Cubic Pd6MnO8 from first principles

Pd6MnO8 was modelled from Ni6MnO8 (Fm-3m) by replacing Ni by Pd.

How was it computed?
PBE: plane-wave DFT (VASP), gave the structure
PET-OMat-S: machine-learned potential, relaxed for itself

Computing times, on virtual CPUs of a shared server
Method | k-points | One run
PBE (VASP) | 7×7×7 | 3 min on 4 CPUs
SCAN (VASP) | 7×7×7 | 14 min on 12 CPUs
PET-OMat-S | n/a | under 1 s on 1 CPU
One run is the wall time to compute the 15-atom cell from scratch, at fixed geometry with those k-points, plus any analysis of its bands, orbitals and charges, which differs between methods.

A machine-learned potential finds that this structure, once disturbed, distorts and gains at least 298 meV per atom. The density of states is a broadened average over interpolated bands, and can be 20% or more from the value at the Fermi level itself. PBE often misses the gap of magnetic compounds like this one. The formation energy's elemental references include antiferromagnetic fcc Mn. The spins were started parallel, and another order may lie lower.

Where are the atoms?
The crystal is cubic (Fm-3m). Its primitive cell in POSCAR format:
Pd6MnO8
1.0
3.1674 4.4794 -3.1674
3.1674 4.4794 3.1674
6.3349 0 0
O Mn Pd
8 1 6
Direct
0.7839 0.7839 0.2161
0.7839 0.2161 0.7839
0.2161 0.7839 0.2161
0.7839 0.2161 0.2161
0.2161 0.7839 0.7839
0.2161 0.2161 0.7839
0.25 0.25 0.25
0.75 0.75 0.75
0 0 0
0 0 0.5
0 0.5 0
0.5 0 0.5
0.5 0 0
0 0.5 0.5
0.5 0.5 0

What is known of its stability?
At 0 K, PET-OMat-S finds it unstable, with imaginary vibration at the zone centre (down to 254i cm⁻¹).

What does the calculation predict?
Property | Method and value
Formation energy (eV/atom) | PBE gives −0.370
Spin moment per atom (μB) | PBE gives 0.19
Volume per atom (Å³) | PBE gives 11.98, PET-OMat-S gives 12.08
Density of states within 0.4 eV of E_F (states/eV per atom) | PBE gives 0.60

It has no band gap in PBE, and the states at the Fermi level are mainly Pd d. In Quantum ESPRESSO, PBE gives a formation energy of −0.328 eV/atom. In GPAW, PBE gives a formation energy of −0.309 eV/atom.